Relaxed structures: SiC

In SiC, every Si atom was replaced by Ge or Sn. Each began in the structure of SiC, and the atoms and the lattice relaxed within its symmetry.

SiC (R-3m), relaxed in LDA (VASP):
{"group": "R-3m", "cell": {"a": 3.067, "c": 15.883}, "sites": [["C", "6c", 0, 0, 0.0501], ["Si", "6c", 0, 0, 0.4255]]}

GeC (R-3m), relaxed in LDA (VASP):
{"group": "R-3m", "cell": {"a": 3.199, "c": 16.257}, "sites": [["C", "6c", 0, 0, 0.0477], ["Ge", "6c", 0, 0, 0.4253]]}

SnC (R-3m), relaxed in LDA (VASP):
{"group": "R-3m", "cell": {"a": 3.509, "c": 18.09}, "sites": [["C", "6c", 0, 0, 0.0422], ["Sn", "6c", 0, 0, 0.4225]]}

GeC (R-3m), held on the lattice of SiC, relaxed in LDA (VASP):
{"group": "R-3m", "cell": {"a": 3.067, "c": 15.882}, "sites": [["C", "6c", 0, 0, 0.0479], ["Ge", "6c", 0, 0, 0.4264]]}
